Relaxed structures: MoB2

The amount of Se in MoB2 was varied, by putting it in place of one B atom in cells of 54, 24 and 12 atoms. In each cell the atoms and the lattice relaxed.

MoB2 (P6/mmm), relaxed in vdW-DF-C09 (SIESTA):
{"group": "P6/mmm", "cell": {"a": 3.034, "c": 3.292}, "sites": [["B", "2d", "1/3", "2/3", 0.5], ["Mo", "1a", 0, 0, 0]]}

Se substituting for B in MoB2 (P6/mmm), 2.78% Se, relaxed in r2SCAN (our DFT code):
{"group": "R3m", "cell": {"a": 9.246, "c": 19.894}, "sites": [["B", "3a", 0, 0, 0.1395], ["B", "3a", 0, 0, 0.3036], ["B", "3a", 0, 0, 0.4697], ["B", "3a", 0, 0, 0.6402], ["B", "3a", 0, 0, 0.8099], ["B", "9b", 0.2084, 0.4167, 0.6381], ["B", "9b", 0.2162, 0.1081, 0.4729], ["B", "9b", 0.2195, 0.4389, 0.9714], ["B", "9b", 0.2206, 0.4412, 0.4719], ["B", "9b", 0.2217, 0.1109, 0.6405], ["B", "9b", 0.2218, 0.1109, 0.1374], ["B", "18c", 0.0003, 0.3346, 0.6385], ["B", "18c", 0.0012, 0.3292, 0.4726], ["Mo", "9b", 0.0936, 0.5468, 0.54], ["Mo", "9b", 0.0952, 0.5476, 0.7381], ["Mo", "9b", 0.1044, 0.2088, 0.5529], ["Mo", "9b", 0.1069, 0.2139, 0.7256], ["Mo", "9b", 0.1087, 0.5543, 0.8909], ["Mo", "9b", 0.11, 0.22, 0.3861], ["Se", "3a", 0, 0, 0.9739]]}

Se substituting for B in MoB2 (P6/mmm), 2.78% Se, relaxed in PBEsol (our DFT code):
{"group": "R3m", "cell": {"a": 9.222, "c": 19.681}, "sites": [["B", "3a", 0, 0, 0.1385], ["B", "3a", 0, 0, 0.3036], ["B", "3a", 0, 0, 0.4706], ["B", "3a", 0, 0, 0.6404], ["B", "3a", 0, 0, 0.8094], ["B", "9b", 0.209, 0.4181, 0.6387], ["B", "9b", 0.2162, 0.1081, 0.4732], ["B", "9b", 0.2199, 0.4398, 0.9714], ["B", "9b", 0.2208, 0.4416, 0.4719], ["B", "9b", 0.2213, 0.1107, 0.1372], ["B", "9b", 0.2222, 0.1111, 0.6404], ["B", "18c", 0.0011, 0.3293, 0.4725], ["B", "18c", 0.0018, 0.3336, 0.9719], ["Mo", "9b", 0.0938, 0.5469, 0.541], ["Mo", "9b", 0.0942, 0.5471, 0.7363], ["Mo", "9b", 0.1056, 0.2112, 0.5542], ["Mo", "9b", 0.1076, 0.2151, 0.725], ["Mo", "9b", 0.1087, 0.5544, 0.8902], ["Mo", "9b", 0.1101, 0.2201, 0.3867], ["Se", "3a", 0, 0, 0.9729]]}

Se substituting for B in MoB2 (P6/mmm), 6.25% Se, relaxed in r2SCAN (our DFT code):
{"group": "P3m1", "cell": {"a": 6.096, "c": 7.948}, "sites": [["B", "1a", 0, 0, 0.7908], ["B", "1c", "2/3", "1/3", 0.1963], ["B", "1c", "2/3", "1/3", 0.8032], ["B", "3d", 0.007, 0.5035, 0.7753], ["B", "3d", 0.1687, 0.3374, 0.1718], ["B", "3d", 0.1706, 0.3411, 0.7766], ["B", "3d", 0.504, 0.0081, 0.1953], ["Mo", "1b", "1/3", "2/3", 0.3435], ["Mo", "1b", "1/3", "2/3", 0.9672], ["Mo", "3d", 0.3276, 0.1638, 0.9892], ["Mo", "3d", 0.3341, 0.1671, 0.6137], ["Se", "1a", 0, 0, 0.3859]]}

Se substituting for B in MoB2 (P6/mmm), 6.25% Se, relaxed in PBEsol (our DFT code):
{"group": "P3m1", "cell": {"a": 6.078, "c": 7.662}, "sites": [["B", "1a", 0, 0, 0.7869], ["B", "1c", "2/3", "1/3", 0.2086], ["B", "1c", "2/3", "1/3", 0.7964], ["B", "3d", 0.0079, 0.5039, 0.7708], ["B", "3d", 0.1677, 0.3353, 0.1816], ["B", "3d", 0.1704, 0.3408, 0.772], ["B", "3d", 0.5039, 0.0077, 0.205], ["Mo", "1b", "1/3", "2/3", 0.3599], ["Mo", "1b", "1/3", "2/3", 0.97], ["Mo", "3d", 0.3313, 0.1656, 0.9895], ["Mo", "3d", 0.3352, 0.1676, 0.6024], ["Se", "1a", 0, 0, 0.3671]]}

Se substituting for B in MoB2 (P6/mmm), 12.5% Se, relaxed in r2SCAN (our DFT code):
12
Lattice="-3.0019 0 -3.0652 3.0019 0 -3.0652 3.0019 -8.4225 0" pbc="T T T"
B 1.454 -7.946 -4.598
Se 3.002 -4.757 -4.598
B 0 -2.341 -4.598
B 1.494 -1.354 -4.598
Mo -1.501 -3.002 -3.065
Mo 1.501 -3.002 -3.065
Mo 0 -0.456 -3.093
Mo 3.002 -0.456 -3.038
B 1.547 -7.946 -1.533
B 3.002 -7.269 -1.533
B 0 -2.229 -1.533
B 1.508 -1.354 -1.533

Se substituting for B in MoB2 (P6/mmm), 12.5% Se, relaxed in PBEsol (our DFT code):
12
Lattice="-2.9945 0 -3.0507 2.9945 0 -3.0507 2.9945 -7.9001 0" pbc="T T T"
B 1.461 -7.342 -4.576
Se 2.995 -4.632 -4.576
B 0 -2.252 -4.576
B 1.488 -1.269 -4.576
Mo -1.497 -2.917 -3.051
Mo 1.497 -2.917 -3.051
Mo 0 -0.376 -3.075
Mo 2.995 -0.376 -3.026
B 1.533 -7.342 -1.525
B 2.995 -6.661 -1.525
B 0 -2.15 -1.525
B 1.506 -1.269 -1.525

Se substituting for B in MoB2 (P6/mmm), 12.5% Se, relaxed in LDA (GPAW):
12
Lattice="-2.9842 0 -3.0363 2.9842 0 -3.0363 2.9842 -7.3689 0" pbc="T T T"
B 1.449 -6.751 -4.554
Se 2.984 -4.481 -4.554
B 0 -2.154 -4.554
B 1.479 -1.19 -4.554
Mo 0 -0.288 -3.06
Mo -1.492 -2.825 -3.036
Mo 1.492 -2.825 -3.036
Mo 2.984 -0.288 -3.013
B 1.535 -6.751 -1.518
B 2.984 -6.053 -1.518
B 0 -2.047 -1.518
B 1.505 -1.19 -1.518

Se substituting for B in MoB2 (P6/mmm), 12.5% Se, relaxed in vdW-DF-C09 (SIESTA):
12
Lattice="-3.0197 0 -3.058 3.0197 0 -3.058 3.0197 -7.5104 0" pbc="T T T"
B 1.478 -6.879 -4.587
Se 3.02 -4.589 -4.587
B 0 -2.209 -4.587
B 1.494 -1.206 -4.587
Mo -1.51 -2.867 -3.058
Mo 1.51 -2.867 -3.058
Mo 0 -0.299 -3.081
Mo 3.02 -0.299 -3.035
B 1.542 -6.879 -1.529
B 3.02 -6.167 -1.529
B 0 -2.085 -1.529
B 1.526 -1.206 -1.529
